Relaxed structures: NbN

Films of NbN with (10-10) faces were cut to different thicknesses. Each has the bulk's composition, and bare surfaces. The in-plane lattice was held at the bulk's, and all atoms relaxed.

The (10-10) surface of NbN (P63/mmc), 5.2 Å film, relaxed in PBE (VASP):
8
Lattice="2.9822 0 0 0 5.5641 0 0 0 17.3044" pbc="T T F"
Nb 0 1.391 6.76
N 1.491 0.011 7.35
N 1.491 2.771 7.35
Nb 0 4.173 8.102
Nb 1.491 1.391 9.202
N 0 2.793 9.955
N 0 5.554 9.955
Nb 1.491 4.173 10.545

The (10-10) surface of NbN (P63/mmc), 7.7 Å film, relaxed in PBE (VASP):
12
Lattice="2.9822 0 0 0 5.5641 0 0 0 19.887" pbc="T T F"
Nb 0 1.391 6.718
N 1.491 0.018 7.364
N 1.491 2.764 7.364
Nb 0 4.173 8.123
Nb 1.491 1.391 9.164
N 0 0 9.943
N 0 2.782 9.943
Nb 1.491 4.173 10.723
Nb 0 1.391 11.764
N 1.491 2.8 12.523
N 1.491 5.547 12.523
Nb 0 4.173 13.169

The (10-10) surface of NbN (P63/mmc), 10.3 Å film, relaxed in PBE (VASP):
16
Lattice="2.9822 0 0 0 5.5641 0 0 0 22.4696" pbc="T T F"
Nb 0 1.391 6.697
N 1.491 0.019 7.364
N 1.491 2.763 7.364
Nb 0 4.173 8.145
Nb 1.491 1.391 9.15
N 0 2.786 9.941
N 0 5.56 9.941
Nb 1.491 4.173 10.75
Nb 0 1.391 11.719
N 1.491 0.004 12.529
N 1.491 2.778 12.529
Nb 0 4.173 13.32
Nb 1.491 1.391 14.325
N 0 2.801 15.105
N 0 5.546 15.105
Nb 1.491 4.173 15.772
